Computed properties of B12Ge2C (Cm)

B12Ge2C was built from B4C (Cm) by replacing 66.7% of the C by Ge in an ordered pattern.

The geometry is from PBEsol (VASP, 520 eV cutoff) under symmetry constraints. Values from the machine-learned potential MACE-MPA-0 follow a separate relaxation.

Computing times, on virtual CPUs of a shared server
Method | k-points | One run
PBEsol (VASP) | 7×7×7 | 5.5 min on 2 CPUs
MACE-MPA-0 | n/a | under 1 s on 1 CPU
One run is the wall time to compute the 15-atom cell from scratch, at fixed geometry with those k-points, plus any analysis of its bands, orbitals and charges, which differs between methods.

An atom moved by 1.1 Å as the cell relaxed, so its bonds may not be those that it was built with. The cell's proportions changed by 23% as it relaxed. The formation energy's elemental references include diamond-cubic C.

The crystal is monoclinic, Cm (No. 8), with a = 8.717 Å, b = 5.982 Å, c = 5.886 Å, β = 113.3°. Its sites are B 2a (0.514, 0, 0.236), 4b (0.323, 0.173, 0.513), 4b (0.162, 0.345, 0.497), 2a (0.681, 0, 0.768), 2a (0.315, 0, 0.270), 4b (0.445, 0.235, 0.335), 4b (0.041, 0.240, 0.657), 2a (0.131, 0, 0.040); Ge 2a (0.471, 0, 0.859), 2a (0.894, 0, 0.097); C 2a (0.075, 0, 0.780).

Property | Method and value
Band gap (eV) | PBEsol gives 0.60
Formation energy (eV/atom) | PBEsol gives 0.126, MACE-MPA-0 gives 0.145
Volume per atom (Å³) | PBEsol gives 9.39, MACE-MPA-0 gives 9.38
Bulk modulus (GPa) | MACE-MPA-0 gives 130
Harmonic-mean electron mass (m_e) | PBEsol gives 0.300

In PBEsol the gap is indirect; the valence edge is mainly B p; the conduction edge is mainly B p and C p.

At 0 K, MACE-MPA-0 finds no imaginary vibration in a supercell of 60 atoms. In PBEsol it is unstable against its elements.